Relaxed structures: TiSiO4

In TiSiO4, one O atom in 24 (site 4 of 5) was replaced by N or P. All runs used one cell of 36 atoms, in which the atoms and the lattice relaxed.

N substituting for O (site 4 of 5) in TiSiO4 (C2), 1 in 24, spin-polarized, relaxed in PBE (VASP):
36
Lattice="-7.9694 -0.0841 4.6861 -7.9694 0.0841 -4.6861 0 -9.2937 -0.0041" pbc="T T T"
Si -5.366 -4.071 -3.143
O -5.365 -2.439 -3.107
Ti -10.563 -0.628 -3.127
O -8.852 -0.063 -2.901
O -6.738 -4.607 -2.46
O -9.367 -4.629 -2.428
O -4.068 -4.618 -2.332
O -11.51 -9.151 -1.787
O -6.2 -9.152 -1.786
Ti -13.217 -8.582 -1.562
Ti -7.905 -8.586 -1.562
O -8.031 -6.766 -1.581
O -2.722 -6.771 -1.582
Si -8.039 -5.132 -1.629
Si -2.745 -5.14 -1.548
O -13.257 -4.647 -0.002
N -8.017 -4.647 -0.002
O -2.798 -4.647 -0.002
O -13.816 0 0
O -8.506 0 0
O -3.189 0 0
Si -2.745 -4.154 1.544
Si -8.039 -4.162 1.625
O -8.031 -2.528 1.577
O -2.722 -2.523 1.578
Ti -13.217 -0.712 1.558
Ti -7.905 -0.708 1.558
O -11.51 -0.143 1.783
O -6.2 -0.142 1.782
O -4.068 -4.676 2.328
O -9.367 -4.665 2.424
O -6.738 -4.687 2.456
O -8.852 -9.231 2.897
Ti -10.563 -8.665 3.123
O -5.365 -6.855 3.103
Si -5.366 -5.223 3.139

P substituting for O (site 4 of 5) in TiSiO4 (C2), 1 in 24, spin-polarized, relaxed in PBE (VASP):
36
Lattice="-7.7786 -0.1135 4.7994 -7.7786 0.1135 -4.7994 0 -9.1652 0.055" pbc="T T T"
Si -5.401 -3.991 -3.222
O -5.18 -2.378 -3.171
Ti -10.067 -0.652 -3.221
O -9.325 -4.862 -2.953
O -8.305 -0.34 -2.919
O -6.76 -4.351 -2.387
O -11.896 -4.342 -2.217
Si -8.103 -5.125 -1.876
O -10.894 -8.888 -1.831
O -5.727 -8.871 -1.82
O -7.806 -6.734 -1.798
Ti -7.486 -8.516 -1.576
Ti -12.635 -8.459 -1.538
O -2.629 -6.617 -1.527
Si -2.924 -5.014 -1.465
O -13.333 -4.583 0.028
P -9.163 -4.583 0.028
O -3.425 -4.583 0.028
O -13.131 0 0
O -7.96 0 0
O -2.741 0 0
Si -2.924 -4.151 1.52
O -2.629 -2.548 1.582
Ti -12.635 -0.706 1.593
Ti -7.486 -0.649 1.631
Si -8.103 -4.04 1.931
O -7.806 -2.431 1.853
O -10.894 -0.277 1.886
O -5.727 -0.294 1.875
O -11.896 -4.823 2.272
O -6.76 -4.814 2.442
O -8.305 -8.825 2.974
O -9.325 -4.304 3.008
O -5.18 -6.787 3.226
Ti -10.067 -8.513 3.276
Si -5.401 -5.174 3.277
